Relaxed structures: In2Ga2PAs3

In In2Ga2PAs3, one In atom in 8 was replaced by Mg, Ge or Cd. All runs used one cell of 32 atoms, in which the atoms and the lattice relaxed.

In2Ga2PAs3 (Cmm2), relaxed in r2SCAN (our DFT code):
{"group": "Cmm2", "cell": {"a": 8.214, "b": 8.239, "c": 5.871}, "sites": [["As", "2a", 0, 0, 0.5201], ["As", "4c", 0.25, 0.25, 0.9794], ["Ga", "4d", 0.2452, 0.5, 0.7461], ["In", "4e", 0, 0.2537, 0.2544], ["P", "2b", 0, 0.5, 0.52]]}

In2Ga2PAs3 (Cmm2), relaxed in SG4 (VASP):
{"group": "Cmm2", "cell": {"a": 8.18, "b": 8.208, "c": 5.844}, "sites": [["As", "2a", 0, 0, 0.5206], ["As", "4c", 0.25, 0.25, 0.9791], ["Ga", "4d", 0.2446, 0.5, 0.7457], ["In", "4e", 0, 0.2539, 0.2548], ["P", "2b", 0, 0.5, 0.5199]]}

In2Ga2PAs3 (Cmm2), relaxed in r2SCAN+D3(BJ) (our DFT code):
{"group": "Cmm2", "cell": {"a": 8.174, "b": 8.199, "c": 5.845}, "sites": [["As", "2a", 0, 0, 0.5204], ["As", "4c", 0.25, 0.25, 0.9792], ["Ga", "4d", 0.2451, 0.5, 0.7461], ["In", "4e", 0, 0.2536, 0.2544], ["P", "2b", 0, 0.5, 0.5201]]}

Mg substituting for In in In2Ga2PAs3 (Cmm2), 1 in 8, relaxed in r2SCAN (our DFT code):
32
Lattice="-8.1738 -0.0056 -5.8865 8.1738 -0.0056 -5.8865 0 -8.2082 5.8786" pbc="T T T"
In 0.002 -2.093 -7.39
As -2.111 -6.154 -5.776
As 2.036 -6.162 -5.772
As -6.13 -2.073 -5.772
As -2.044 -2.073 -5.772
As 2.046 -2.04 -5.766
As 6.127 -2.04 -5.766
Ga -2.072 -8.184 -4.401
Ga -1.989 -4.137 -4.394
Ga 2.035 -4.097 -4.389
Ga 6.139 -4.097 -4.389
Ga -6.069 -0.019 -4.397
Ga -2.105 -0.019 -4.397
As 0.015 -8.207 -3.064
As -4.087 -4.104 -3.06
P 0.015 -4.112 -3.06
P 4.087 -0.006 -3.057
As 4.087 -4.162 -3.044
In -4.087 -6.196 -1.505
Mg 4.087 -6.229 -1.53
In 0.044 -6.128 -1.474
In 8.13 -6.128 -1.474
In -0.002 -2.088 -1.504
In 4.087 -2.059 -1.526
In -4.087 -1.995 -1.521
As -2.036 -6.156 0.115
As 2.111 -6.148 0.111
Ga 2.072 -8.178 1.486
Ga 1.989 -4.131 1.493
P -4.087 -8.193 2.801
As -0.015 -8.202 2.823
P -0.015 -4.106 2.826

Mg substituting for In in In2Ga2PAs3 (Cmm2), 1 in 8, relaxed in PBEsol (our DFT code):
32
Lattice="-8.1492 -0.0062 -5.8686 8.1492 -0.0062 -5.8686 0 -8.1858 5.8598" pbc="T T T"
In 0.002 -2.089 -7.37
As -2.111 -6.136 -5.757
As 2.029 -6.144 -5.756
As -6.112 -2.07 -5.757
As -2.037 -2.07 -5.757
As 2.04 -2.032 -5.75
As 6.109 -2.032 -5.75
Ga -2.067 -8.161 -4.384
Ga -1.979 -4.124 -4.376
Ga 2.027 -4.084 -4.377
Ga 6.123 -4.084 -4.377
Ga -6.052 -0.02 -4.389
Ga -2.097 -0.02 -4.389
As 0.016 -8.184 -3.053
As 4.075 -4.152 -3.035
As -4.075 -4.093 -3.05
P 0.018 -4.102 -3.048
P 4.075 -0.008 -3.044
In -4.075 -6.181 -1.502
Mg 4.075 -6.223 -1.536
In 0.048 -6.111 -1.468
In 8.101 -6.111 -1.468
In -0.002 -2.083 -1.502
In 4.075 -2.053 -1.522
In -4.075 -1.99 -1.517
As -2.029 -6.138 0.112
As 2.111 -6.129 0.112
Ga 2.067 -8.155 1.485
Ga 1.979 -4.118 1.493
P -4.075 -8.179 2.785
As -0.016 -8.178 2.815
P -0.018 -4.096 2.821

Mg substituting for In in In2Ga2PAs3 (Cmm2), 1 in 8, relaxed in SG4 (VASP):
32
Lattice="-8.1369 -0.0073 -5.868 8.1369 -0.0073 -5.868 0 -8.1771 5.8578" pbc="T T T"
In 0.003 -2.091 -7.373
As -2.112 -6.13 -5.755
As 2.025 -6.139 -5.755
As -6.104 -2.069 -5.754
As -2.033 -2.069 -5.754
As 2.036 -2.03 -5.747
As 6.101 -2.03 -5.747
Ga -2.066 -8.154 -4.384
Ga -1.974 -4.121 -4.375
Ga 2.022 -4.081 -4.377
Ga 6.115 -4.081 -4.377
Ga -6.042 -0.021 -4.387
Ga -2.095 -0.021 -4.387
As 0.016 -8.176 -3.056
As -4.068 -4.089 -3.052
P 0.018 -4.099 -3.05
As 4.068 -4.151 -3.035
P 4.068 -0.01 -3.045
In -4.068 -6.178 -1.505
Mg 4.068 -6.223 -1.54
In 0.05 -6.104 -1.469
In 8.087 -6.104 -1.469
In -0.003 -2.083 -1.505
In 4.068 -2.052 -1.523
In -4.068 -1.987 -1.517
As -2.025 -6.132 0.113
As 2.112 -6.123 0.113
Ga 2.066 -8.147 1.484
Ga 1.974 -4.113 1.493
P -4.068 -8.171 2.78
As -0.016 -8.168 2.812
P -0.018 -4.092 2.818

Mg substituting for In in In2Ga2PAs3 (Cmm2), 1 in 8, relaxed in r2SCAN+D3(BJ) (our DFT code):
32
Lattice="-8.1315 -0.0059 -5.8607 8.1315 -0.0059 -5.8607 0 -8.1664 5.8524" pbc="T T T"
In 0.002 -2.084 -7.359
As -2.104 -6.123 -5.751
As 2.024 -6.13 -5.747
As -6.098 -2.063 -5.746
As -2.033 -2.063 -5.746
As 2.036 -2.029 -5.74
As 6.096 -2.029 -5.74
Ga -2.062 -8.143 -4.381
Ga -1.979 -4.116 -4.374
Ga 2.024 -4.077 -4.37
Ga 6.107 -4.077 -4.37
Ga -6.038 -0.018 -4.379
Ga -2.093 -0.018 -4.379
As 0.014 -8.165 -3.051
As -4.066 -4.082 -3.046
P 0.015 -4.092 -3.048
As 4.066 -4.144 -3.03
P 4.066 -0.008 -3.043
In -4.066 -6.165 -1.499
Mg 4.066 -6.2 -1.525
In 0.046 -6.097 -1.468
In 8.085 -6.097 -1.468
In -0.002 -2.078 -1.498
In -4.066 -1.983 -1.514
In 4.066 -2.05 -1.519
As -2.024 -6.124 0.114
As 2.104 -6.117 0.11
Ga 2.062 -8.137 1.48
Ga 1.979 -4.11 1.486
As -0.014 -8.159 2.809
P -4.066 -8.15 2.787
P -0.015 -4.086 2.812

Mg substituting for In in In2Ga2PAs3 (Cmm2), 1 in 8, relaxed in HSE06 (our DFT code):
32
Lattice="-8.1891 -0.0037 -5.8937 8.1891 -0.0037 -5.8937 0 -8.2221 5.8884" pbc="T T T"
In 0.002 -2.093 -7.397
As -2.111 -6.162 -5.782
As 2.039 -6.169 -5.782
As -6.142 -2.075 -5.784
As -2.048 -2.075 -5.784
As 2.05 -2.041 -5.778
As 6.139 -2.041 -5.778
Ga -2.078 -8.195 -4.401
Ga -1.992 -4.139 -4.396
Ga 2.037 -4.1 -4.393
Ga 6.152 -4.1 -4.393
Ga -6.08 -0.016 -4.403
Ga -2.109 -0.016 -4.403
As 0.015 -8.22 -3.061
As -4.095 -4.11 -3.058
P 0.016 -4.117 -3.057
P 4.095 -0.006 -3.054
As 4.095 -4.164 -3.046
In -4.095 -6.204 -1.505
Mg 4.095 -6.239 -1.533
In 0.044 -6.136 -1.476
In 8.145 -6.136 -1.476
In -0.002 -2.089 -1.503
In 4.095 -2.06 -1.525
In -4.095 -1.997 -1.522
As -2.039 -6.165 0.112
As 2.111 -6.158 0.112
Ga 2.078 -8.191 1.492
Ga 1.992 -4.135 1.498
P -4.095 -8.212 2.809
As -0.015 -8.216 2.832
P -0.016 -4.113 2.837

Ge substituting for In in In2Ga2PAs3 (Cmm2), 1 in 8, relaxed in r2SCAN (our DFT code):
32
Lattice="-8.2033 -0.0075 -5.8638 8.2033 -0.0075 -5.8638 0 -8.2197 5.8532" pbc="T T T"
In 0 -2.1 -7.358
In 4.102 -2.01 -7.349
As -2.132 -6.174 -5.807
As 2.034 -6.175 -5.758
As 2.057 -2.083 -5.734
As 6.146 -2.083 -5.734
As -6.151 -2.042 -5.735
As -2.053 -2.042 -5.735
Ga 2.086 -8.207 -4.368
Ga -6.168 -4.109 -4.396
Ga -2.035 -4.109 -4.396
Ga 2.003 -4.147 -4.36
Ga 2.118 -0.014 -4.394
Ga 6.086 -0.014 -4.394
As -0.019 -8.227 -3.073
P -0.017 -4.121 -3.064
As 4.102 -4.203 -2.995
As -4.102 -4.1 -3.049
P 4.102 -0.02 -3.044
In -4.102 -6.205 -1.501
Ge 4.102 -6.211 -1.499
In 0.023 -6.145 -1.514
In 0 -2.092 -1.495
In 4.102 -2.053 -1.478
As -2.034 -6.168 0.105
As 2.132 -6.166 0.057
Ga -2.086 -8.199 1.496
Ga -2.003 -4.14 1.504
As 0.019 -8.219 2.79
P 0.017 -4.114 2.8
P -4.102 -8.14 2.854
In -0.023 -6.137 4.35

Ge substituting for In in In2Ga2PAs3 (Cmm2), 1 in 8, relaxed in PBEsol (our DFT code):
32
Lattice="-8.1849 -0.0061 -5.84 8.1849 -0.0061 -5.84 0 -8.2016 5.8315" pbc="T T T"
In -0.001 -2.094 -7.329
In 4.092 -2.002 -7.317
As -2.126 -6.16 -5.788
As 2.029 -6.16 -5.736
As 2.052 -2.082 -5.71
As 6.133 -2.082 -5.71
As -6.136 -2.031 -5.709
As -2.048 -2.031 -5.709
Ga -2.032 -4.098 -4.381
Ga 2.119 -0.015 -4.378
Ga 6.066 -0.015 -4.378
Ga 2.083 -8.182 -4.341
Ga 1.993 -4.14 -4.338
As -0.024 -8.207 -3.062
P -0.022 -4.111 -3.05
P 4.092 -8.119 -2.981
As 4.092 -4.191 -2.982
As -4.092 -4.088 -3.036
P 4.092 -0.021 -3.028
In -4.092 -6.19 -1.495
Ge 4.092 -6.191 -1.49
In 0.021 -6.13 -1.511
In 0.001 -2.088 -1.489
In 4.092 -2.047 -1.47
As -2.029 -6.154 0.104
As 2.126 -6.154 0.052
Ga -2.083 -8.176 1.499
Ga -1.993 -4.134 1.502
Ga 2.032 -4.092 1.46
As 0.024 -8.201 2.778
P 0.022 -4.105 2.79
In -0.021 -6.124 4.329

Ge substituting for In in In2Ga2PAs3 (Cmm2), 1 in 8, relaxed in SG4 (VASP):
32
Lattice="-8.1712 -0.007 -5.8343 8.1712 -0.007 -5.8343 0 -8.189 5.8244" pbc="T T T"
In 0 -2.094 -7.323
In 4.086 -1.998 -7.312
As -2.127 -6.151 -5.782
As 2.025 -6.152 -5.729
As 2.048 -2.08 -5.702
As 6.123 -2.08 -5.702
As -6.126 -2.028 -5.702
As -2.045 -2.028 -5.702
Ga -2.026 -4.093 -4.376
Ga 2.118 -0.015 -4.374
Ga 6.053 -0.015 -4.374
Ga 2.082 -8.171 -4.337
Ga 1.988 -4.135 -4.332
As -0.024 -8.196 -3.063
P 4.086 -8.106 -2.982
As 4.086 -4.19 -2.979
As -4.086 -4.082 -3.035
P -0.023 -4.106 -3.05
P 4.086 -0.022 -3.027
In -4.086 -6.183 -1.496
Ge 4.086 -6.186 -1.492
In 0.024 -6.12 -1.511
In 0 -2.087 -1.489
In 4.086 -2.045 -1.471
As -2.025 -6.145 0.105
As 2.127 -6.144 0.052
Ga -2.082 -8.164 1.498
Ga -1.988 -4.128 1.502
Ga 2.026 -4.086 1.458
As 0.024 -8.189 2.771
P 0.023 -4.099 2.785
In -0.024 -6.113 4.323

Ge substituting for In in In2Ga2PAs3 (Cmm2), 1 in 8, relaxed in r2SCAN+D3(BJ) (our DFT code):
32
Lattice="-8.1616 -0.0079 -5.8372 8.1616 -0.0079 -5.8372 0 -8.178 5.826" pbc="T T T"
In 0 -2.091 -7.325
In 4.081 -2 -7.318
As -2.122 -6.143 -5.78
As 2.024 -6.145 -5.732
As 2.047 -2.073 -5.707
As 6.115 -2.073 -5.707
As -6.12 -2.031 -5.708
As -2.042 -2.031 -5.708
Ga -6.138 -4.09 -4.377
Ga -2.024 -4.09 -4.377
Ga 2.107 -0.013 -4.374
Ga 6.055 -0.013 -4.374
Ga 2.076 -8.166 -4.348
Ga 1.993 -4.126 -4.34
As -0.019 -8.185 -3.061
P -0.017 -4.101 -3.051
As 4.081 -4.183 -2.982
As -4.081 -4.08 -3.037
P 4.081 -0.02 -3.031
In -4.081 -6.174 -1.495
Ge 4.081 -6.181 -1.493
In 0.024 -6.114 -1.507
In 0 -2.083 -1.488
In 4.081 -2.044 -1.473
As -2.024 -6.137 0.105
As 2.122 -6.135 0.057
Ga -2.076 -8.158 1.489
Ga -1.993 -4.118 1.497
As 0.019 -8.178 2.776
P -4.081 -8.098 2.839
P 0.017 -4.093 2.786
In -0.024 -6.106 4.33

Ge substituting for In in In2Ga2PAs3 (Cmm2), 1 in 8, relaxed in HSE06 (our DFT code):
32
Lattice="-8.2253 -0.0109 -5.8653 8.2253 -0.0109 -5.8653 0 -8.2319 5.85" pbc="T T T"
In 0 -2.109 -7.362
In 4.113 -2.017 -7.351
As 2.037 -6.189 -5.77
As -6.168 -2.05 -5.742
As -2.057 -2.05 -5.742
As 2.063 -2.087 -5.741
As 6.163 -2.087 -5.741
Ga 2.091 -8.225 -4.374
Ga 2.008 -4.158 -4.363
Ga -6.187 -4.121 -4.398
Ga -2.038 -4.121 -4.398
Ga 2.125 -0.016 -4.393
Ga 6.1 -0.016 -4.393
As -0.018 -8.243 -3.076
P -0.014 -4.13 -3.062
P 4.113 -8.155 -3.004
As 4.113 -4.22 -2.988
As -4.113 -4.107 -3.048
P 4.113 -0.025 -3.037
In -4.113 -6.218 -1.505
In 0.025 -6.158 -1.52
Ge 4.113 -6.226 -1.504
In 0 -2.098 -1.497
In 4.113 -2.062 -1.477
As 2.146 -6.177 0.042
As 6.08 -6.177 0.042
As -2.037 -6.178 0.095
Ga -2.091 -8.214 1.491
Ga -2.008 -4.147 1.502
As 0.018 -8.232 2.789
P 0.014 -4.119 2.803
In -0.025 -6.147 4.346

Cd substituting for In in In2Ga2PAs3 (Cmm2), 1 in 8, relaxed in r2SCAN (our DFT code):
32
Lattice="-8.1823 -0.0047 -5.8913 8.1823 -0.0047 -5.8913 0 -8.2183 5.8848" pbc="T T T"
In 0.001 -2.093 -7.395
As -2.081 -6.163 -5.764
As 2.041 -6.168 -5.774
As -6.138 -2.075 -5.777
As -2.044 -2.075 -5.777
As 2.047 -2.041 -5.773
As 6.135 -2.041 -5.773
Ga -2.077 -8.202 -4.398
Ga -1.994 -4.133 -4.393
Ga 2.028 -4.102 -4.397
Ga 6.155 -4.102 -4.397
Ga -6.082 -0.016 -4.404
Ga -2.101 -0.016 -4.404
As 0.015 -8.218 -3.064
As -4.091 -4.111 -3.062
P 0.015 -4.113 -3.061
As 4.091 -4.136 -3.065
P -4.091 -0.007 -3.092
P 4.091 -0.003 -3.059
In -4.091 -6.2 -1.504
Cd 4.091 -6.24 -1.535
In 0.034 -6.135 -1.485
In 8.148 -6.135 -1.485
In -0.001 -2.088 -1.503
In 4.091 -2.052 -1.516
In -4.091 -2.004 -1.515
As -2.041 -6.164 0.118
As 2.081 -6.158 0.127
Ga 2.077 -8.197 1.494
Ga 1.994 -4.128 1.498
As -0.015 -8.214 2.828
P -0.015 -4.109 2.831

Cd substituting for In in In2Ga2PAs3 (Cmm2), 1 in 8, relaxed in PBEsol (our DFT code):
32
Lattice="-8.1591 -0.0044 -5.8666 8.1591 -0.0044 -5.8666 0 -8.1956 5.8605" pbc="T T T"
In 0.001 -2.088 -7.366
As -6.12 -2.069 -5.753
As -2.039 -2.069 -5.753
As 2.036 -6.15 -5.749
As -2.086 -6.145 -5.749
As 2.042 -2.035 -5.749
As 6.117 -2.035 -5.749
Ga -2.072 -8.177 -4.379
Ga -1.985 -4.122 -4.375
Ga 2.021 -4.089 -4.376
Ga 6.138 -4.089 -4.376
Ga -6.062 -0.016 -4.384
Ga -2.097 -0.016 -4.384
As 0.015 -8.194 -3.05
As -4.08 -4.099 -3.051
P -4.08 -0.002 -3.07
P 0.015 -4.103 -3.045
As 4.08 -4.132 -3.042
P 4.08 -0.003 -3.045
In -4.08 -6.184 -1.499
Cd 4.08 -6.226 -1.533
In 0.034 -6.116 -1.476
In 8.125 -6.116 -1.476
In -0.001 -2.083 -1.499
In -4.08 -1.999 -1.509
In 4.08 -2.044 -1.512
As -2.036 -6.146 0.118
As 2.086 -6.141 0.117
Ga 2.072 -8.172 1.487
Ga 1.985 -4.118 1.492
As -0.015 -8.189 2.816
P -0.015 -4.099 2.821

Cd substituting for In in In2Ga2PAs3 (Cmm2), 1 in 8, relaxed in SG4 (VASP):
32
Lattice="-8.1449 -0.0051 -5.8639 8.1449 -0.0051 -5.8639 0 -8.1849 5.8567" pbc="T T T"
In 0.002 -2.087 -7.365
As -2.083 -6.137 -5.742
As 2.032 -6.143 -5.745
As -6.11 -2.068 -5.749
As -2.035 -2.068 -5.749
As 2.038 -2.031 -5.744
As 6.107 -2.031 -5.744
Ga -2.071 -8.167 -4.375
Ga -1.979 -4.117 -4.371
Ga 2.015 -4.084 -4.374
Ga 6.13 -4.084 -4.374
Ga -6.05 -0.017 -4.383
Ga -2.095 -0.017 -4.383
As 0.016 -8.183 -3.052
As -4.072 -4.095 -3.052
P -4.072 -0.008 -3.075
P 0.016 -4.099 -3.046
As 4.072 -4.126 -3.046
P 4.072 -0.004 -3.044
In -4.072 -6.178 -1.501
Cd 4.072 -6.223 -1.537
In 0.036 -6.108 -1.476
In 8.109 -6.108 -1.476
In -0.002 -2.082 -1.501
In -4.072 -1.997 -1.509
In 4.072 -2.042 -1.513
As -2.032 -6.138 0.119
As 2.083 -6.132 0.122
Ga 2.071 -8.162 1.489
Ga 1.979 -4.112 1.493
As -0.016 -8.178 2.812
P -0.016 -4.094 2.818

Cd substituting for In in In2Ga2PAs3 (Cmm2), 1 in 8, relaxed in r2SCAN+D3(BJ) (our DFT code):
32
Lattice="-8.1403 -0.0048 -5.865 8.1403 -0.0048 -5.865 0 -8.1769 5.8584" pbc="T T T"
In 0.001 -2.083 -7.362
As -6.107 -2.064 -5.75
As -2.034 -2.064 -5.75
As -2.072 -6.132 -5.738
As 2.03 -6.137 -5.748
As 2.037 -2.03 -5.746
As 6.104 -2.03 -5.746
Ga -2.066 -8.161 -4.378
Ga -1.984 -4.111 -4.373
Ga 2.017 -4.082 -4.378
Ga 6.123 -4.082 -4.378
Ga -6.051 -0.016 -4.385
Ga -2.089 -0.016 -4.385
As 0.015 -8.177 -3.051
As 4.07 -4.117 -3.051
P -4.07 -0.006 -3.079
As -4.07 -4.089 -3.049
P 0.015 -4.093 -3.048
P 4.07 -0.004 -3.045
In -4.07 -6.17 -1.498
Cd 4.07 -6.21 -1.529
In 0.036 -6.103 -1.478
In 8.105 -6.103 -1.478
In -0.001 -2.079 -1.497
In -4.07 -1.992 -1.508
In 4.07 -2.043 -1.51
As -2.03 -6.132 0.117
As 2.072 -6.127 0.127
Ga 2.066 -8.156 1.487
Ga 1.984 -4.107 1.492
As -0.015 -8.172 2.814
P -0.015 -4.088 2.817

Cd substituting for In in In2Ga2PAs3 (Cmm2), 1 in 8, relaxed in HSE06 (our DFT code):
32
Lattice="-8.1885 -0.0026 -5.9086 8.1885 -0.0026 -5.9086 0 -8.2289 5.905" pbc="T T T"
In 0.001 -2.092 -7.416
As -2.079 -6.169 -5.777
As 2.041 -6.173 -5.794
As -6.143 -2.076 -5.798
As -2.045 -2.076 -5.798
As 2.048 -2.04 -5.795
As 6.14 -2.04 -5.795
Ga -2.079 -8.211 -4.404
Ga -1.993 -4.133 -4.402
Ga 2.027 -4.102 -4.411
Ga 6.161 -4.102 -4.411
Ga -6.087 -0.015 -4.418
Ga -2.102 -0.015 -4.418
As 0.016 -8.228 -3.065
As -4.094 -4.114 -3.066
P 0.017 -4.116 -3.061
As 4.094 -4.135 -3.075
P -4.094 -0.01 -3.1
P 4.094 -0.004 -3.06
In -4.094 -6.206 -1.506
Cd 4.094 -6.241 -1.537
In 0.035 -6.14 -1.492
In 8.153 -6.14 -1.492
In -0.001 -2.089 -1.508
In 4.094 -2.054 -1.517
In -4.094 -2.004 -1.517
As -2.041 -6.17 0.115
As 2.079 -6.166 0.131
Ga 2.079 -8.208 1.504
Ga 1.993 -4.131 1.507
As -0.016 -8.226 2.843
P -0.017 -4.113 2.847
